Relaxed structures: Ba2TiSnO6

In Ba2TiSnO6, one Ba atom in 6 was replaced by Sr or La. All runs used one cell of 30 atoms, in which the atoms and the lattice relaxed.

Ba2TiSnO6 (Amm2), relaxed in r2SCAN:
{"group": "Amm2", "cell": {"a": 8.069, "b": 5.797, "c": 5.824}, "sites": [["Ba", "4c", 0.2551, 0, 0.0005], ["O", "4c", 0.2581, 0, 0.4869], ["O", "4d", 0, 0.2494, 0.744], ["O", "4e", 0.5, 0.241, 0.7309], ["Sn", "2a", 0, 0, 0.4942], ["Ti", "2b", 0.5, 0, 0.5235]]}

Ba2TiSnO6 (Amm2), relaxed in r2SCAN+rVV10:
{"group": "Amm2", "cell": {"a": 8.052, "b": 5.772, "c": 5.794}, "sites": [["Ba", "4c", 0.2447, 0, 0.0003], ["O", "4c", 0.2418, 0, 0.5125], ["O", "4d", 0, 0.2422, 0.2679], ["O", "4e", 0.5, 0.2494, 0.256], ["Sn", "2b", 0.5, 0, 0.5059], ["Ti", "2a", 0, 0, 0.4786]]}

Sr substituting for Ba in Ba2TiSnO6 (Amm2), 1 in 6, relaxed in r2SCAN:
30
Lattice="-5.8015 0 -0.0103 0.0185 0 -8.0454 2.9007 -8.6616 0.0052" pbc="T T T"
O -1.489 -7.235 -6.052
O 1.44 -7.238 -6.059
O -4.39 -1.427 -6.057
O -1.461 -1.423 -6.064
Sn -2.923 -5.784 -6.019
O -1.472 -4.336 -6.004
O 1.429 -4.326 -5.999
Sn -0.022 -2.878 -6.014
Sn -2.919 0 -6.024
Ba -2.893 -2.891 -3.955
Ba -5.79 0 -3.972
O -2.972 -5.799 -3.94
Ba 0.008 -5.771 -3.95
O -0.071 -2.863 -3.935
O -2.952 0 -3.94
O 1.364 -7.273 -1.952
O -1.563 -7.195 -1.967
Ti -2.771 -5.797 -1.978
O -1.559 -4.391 -1.993
O 1.341 -4.271 -1.988
Ti 0.13 -2.865 -1.973
O -4.464 -1.467 -1.972
O -1.537 -1.389 -1.957
Ti -2.758 0 -1.967
O -3.024 0 -0.053
O -2.972 -5.794 -0.046
Ba 0.001 -5.776 -0.017
Ba -2.899 -2.886 -0.022
O -0.072 -2.868 -0.041
Sr -5.743 0 -0.033

Sr substituting for Ba in Ba2TiSnO6 (Amm2), 1 in 6, relaxed in PBEsol:
30
Lattice="-5.7756 0 -0.0106 0.018 0 -8.0117 2.8878 -8.6243 0.0053" pbc="T T T"
O -1.485 -7.205 -6.027
O 1.432 -7.206 -6.04
Sn -2.911 -5.757 -5.992
O -1.466 -4.318 -5.973
O 1.422 -4.306 -5.967
Sn -0.023 -2.867 -5.987
O -4.373 -1.419 -6.033
O -1.456 -1.418 -6.045
Sn -2.906 0 -5.997
O -2.965 -5.776 -3.915
Ba 0.01 -5.746 -3.925
Ba -2.878 -2.879 -3.93
O -0.077 -2.848 -3.91
Ba -5.762 0 -3.948
O -2.942 0 -3.916
O -1.549 -7.168 -1.962
Ti -2.764 -5.77 -1.972
O -1.546 -4.363 -1.988
O 1.342 -4.261 -1.983
Ti 0.124 -2.855 -1.966
O -4.437 -1.457 -1.968
Ti -2.751 0 -1.959
O 1.363 -7.234 -1.942
O -1.525 -1.39 -1.948
O -2.961 -5.761 -0.052
O -3.024 0 -0.059
Ba 0.004 -5.752 -0.023
Ba -2.884 -2.872 -0.028
O -0.073 -2.863 -0.047
Sr -5.707 0 -0.041

Sr substituting for Ba in Ba2TiSnO6 (Amm2), 1 in 6, relaxed in r2SCAN+rVV10:
30
Lattice="-5.7727 0 -0.0103 0.0184 0 -8.0272 2.8864 -8.6245 0.0052" pbc="T T T"
O -1.482 -7.204 -6.039
O 1.433 -7.207 -6.044
Sn -2.908 -5.759 -6.005
O -1.464 -4.317 -5.99
O 1.422 -4.307 -5.985
Sn -0.022 -2.866 -6
O -4.368 -1.42 -6.044
O -1.453 -1.417 -6.049
Sn -2.905 0 -6.01
Ba 0.008 0 -3.951
O -2.953 -5.773 -3.93
Ba 0.005 -5.747 -3.939
Ba -2.882 -2.877 -3.945
O -0.067 -2.852 -3.925
O -2.937 0 -3.93
O -1.549 -7.169 -1.963
Ti -2.768 -5.77 -1.974
O -1.543 -4.364 -1.988
O 1.343 -4.261 -1.983
Ti 0.118 -2.854 -1.969
O -4.435 -1.455 -1.968
O -1.523 -1.389 -1.953
Ti -2.757 0 -1.963
O 1.364 -7.236 -1.948
O -3.002 0 -0.052
O -2.955 -5.77 -0.046
Ba -0.002 -5.751 -0.018
Ba -2.889 -2.873 -0.023
O -0.068 -2.855 -0.041
Sr -5.725 0 -0.036

La substituting for Ba in Ba2TiSnO6 (Amm2), 1 in 6, relaxed in r2SCAN:
30
Lattice="-5.7608 0 -0.0112 0.0173 0 -8.0744 2.8804 -8.6319 0.0056" pbc="T T T"
O -1.424 -1.394 -6.152
O -1.488 -7.225 -6.091
O 1.457 -7.238 -6.146
O -4.368 -1.407 -6.097
Sn -2.904 -5.761 -6.035
O -1.468 -4.311 -6.008
O 1.412 -4.321 -6.002
Sn -0.023 -2.871 -6.03
Sn -2.897 0 -6.042
O -2.883 0 -3.955
Ba -0.017 0 -3.974
O -2.924 -5.804 -3.949
Ba -0.029 -5.75 -3.924
Ba -2.909 -2.881 -3.93
O -0.044 -2.828 -3.943
Ti -2.899 -5.744 -1.989
O -1.472 -4.319 -2
O 1.409 -4.313 -1.994
Ti -0.019 -2.888 -1.984
Ti -2.89 0 -1.985
O 1.44 -7.252 -1.89
O -1.505 -7.234 -1.939
O -4.386 -1.398 -1.945
O -1.44 -1.38 -1.895
La -5.732 0 -0.188
O -2.899 -5.813 -0.039
Ba -0.029 -5.752 -0.041
Ba -2.909 -2.88 -0.046
O -0.019 -2.819 -0.034
O -3.02 0 -0.038

La substituting for Ba in Ba2TiSnO6 (Amm2), 1 in 6, relaxed in PBEsol:
30
Lattice="-5.7355 0 -0.0134 0.0141 0 -8.0386 2.8677 -8.5976 0.0067" pbc="T T T"
O 1.496 -7.249 -6.224
O -1.372 -1.349 -6.231
O -1.437 -7.159 -5.99
Sn -2.895 -5.74 -6.008
O -1.51 -4.251 -5.969
O 1.358 -4.347 -5.962
Sn -0.027 -2.858 -6.001
O -4.305 -1.439 -5.996
Sn -2.876 0 -6.019
Ba -0.005 0 -3.952
O -2.953 -5.794 -3.924
Ba -0.044 -5.72 -3.892
Ba -2.911 -2.878 -3.898
O -0.085 -2.804 -3.917
O -2.806 0 -3.93
O -1.498 -7.199 -1.972
Ti -2.889 -5.724 -1.979
O -1.471 -4.299 -1.995
O 1.397 -4.298 -1.989
Ti -0.021 -2.874 -1.972
O -4.366 -1.399 -1.978
Ti -2.885 0 -1.976
O 1.434 -7.229 -1.833
O -1.433 -1.369 -1.839
La -5.723 0 -0.199
Ba -2.899 -2.868 -0.052
O -2.847 -5.778 -0.047
Ba -0.031 -5.73 -0.046
O 0.021 -2.819 -0.04
O -3.125 0 -0.046

La substituting for Ba in Ba2TiSnO6 (Amm2), 1 in 6, relaxed in r2SCAN+rVV10:
30
Lattice="-5.7429 0 -0.0115 0.0168 0 -8.05 2.8715 -8.6072 0.0058" pbc="T T T"
O -1.481 -7.203 -6.069
O 1.458 -7.223 -6.141
O -4.353 -1.405 -6.075
O -1.413 -1.384 -6.146
Sn -2.895 -5.744 -6.017
O -1.467 -4.295 -5.989
O 1.405 -4.312 -5.983
Sn -0.023 -2.863 -6.011
Sn -2.889 0 -6.023
Ba -0.017 0 -3.959
O -2.919 -5.788 -3.939
Ba -0.03 -5.735 -3.912
Ba -2.901 -2.872 -3.918
O -0.047 -2.819 -3.933
O -2.867 0 -3.945
Ti -2.893 -5.729 -1.984
O -1.467 -4.306 -1.995
O 1.404 -4.301 -1.989
Ti -0.021 -2.878 -1.978
Ti -2.885 0 -1.978
O -1.499 -7.212 -1.939
O 1.437 -7.23 -1.879
O -4.37 -1.395 -1.945
O -1.434 -1.377 -1.884
La -5.72 0 -0.174
O -2.885 -5.795 -0.038
Ba -0.029 -5.734 -0.04
Ba -2.901 -2.874 -0.046
O -0.014 -2.812 -0.033
O -3.022 0 -0.037
